Crystal record: Ti2ScN (R-3m)

Ti2ScN was derived from Ti2GaN (R-3m) by replacing Ga by Sc.

How was it computed?
r2SCAN: meta-GGA DFT (our DFT code), gave the structure
HSE06: hybrid DFT (our DFT code), relaxed for itself
PBEsol: plane-wave DFT (our DFT code), relaxed for itself
PBEsol+SOC: plane-wave DFT (VASP), at the r2SCAN geometry

Computing times, on virtual CPUs of a shared AMD EPYC server
Method | k-points | One run
r2SCAN (our DFT code) | 13×13×13 | 51 s on 1 CPU
PBEsol (our DFT code) | 13×13×13 | 45 s on 1 CPU
PBEsol+SOC (VASP) | 13×13×13 | not given
r2SCAN+rVV10 (our DFT code) | 13×13×13 | 30 s on 1 CPU
HSE06 (our DFT code) | 11×11×11 | 30 s on 8 CPUs
PBEsol+DMFT (w2dynamics) | 14×14×14 | not given
One run is the wall time to compute the 4-atom cell from scratch, at fixed geometry with those k-points, plus any analysis of its bands, orbitals and charges, which differs between methods. DMFT's k-points and times are for primitive cells, which can have fewer atoms, and one run covers its bands and all the iterations of its loop.

The Fermi velocity is from interpolated bands, which at times puts it 10 to 20% too low. HSE06 tends to make a metal's bands too wide and its moments too large, so a GGA is often nearer to measurement. The density of states is a broadened average over interpolated bands, and can be 20% or more from the value at the Fermi level itself.

What does the calculation predict?
Property | r2SCAN | HSE06 | PBEsol | PBEsol+SOC
Formation energy (eV/atom) | −0.968 | −0.915 | −0.972 | n/a
Volume per atom (Å³) | 15.03 | 14.86 | 14.64 | n/a
Bulk modulus (GPa) | 124 | 131 | 123 | n/a
Density of states at E_F (states/eV per atom) | 1.04 | 0.76 | 1.13 | 1.16
Shear modulus (GPa) | 61 | n/a | 59 | n/a
Debye temperature from elasticity (K) | 509 | n/a | 498 | n/a
Highest phonon at Γ (cm⁻¹) | n/a | 554 | 567 | n/a
Mean Fermi velocity (10⁵ m/s) | 2.0 | 2.7 | 1.8 | n/a

It has no band gap in r2SCAN, and the states at the Fermi level are mainly Ti d and Sc d. It has none in HSE06 either. Dynamical mean-field theory (PBEsol+DMFT in w2dynamics; U = 4.6 eV and J = 0.57 eV on Ti d; a static U of 6 eV on N p) describes the paramagnet at 600 K. Such results depend on U and J, and some true Mott insulators stay metals. The paramagnet is a Fermi liquid. It has a mass enhancement of 1.1 and no large unscreened d moment.

What is known of its stability?
At 0 K, PBEsol finds no imaginary vibration at the zone centre, though the machine-learned potential MACE-MPA-0 finds it unstable, with imaginary vibration in a supercell of 64 atoms (down to 73i cm⁻¹).

Where are the atoms?
The crystal is trigonal, R-3m (No. 166, hexagonal axes), with a = 3.037 Å, c = 22.571 Å. Its sites are N 3b (0, 0, 1/2); Ti 6c (0, 0, 0.2177); Sc 3a (0, 0, 0).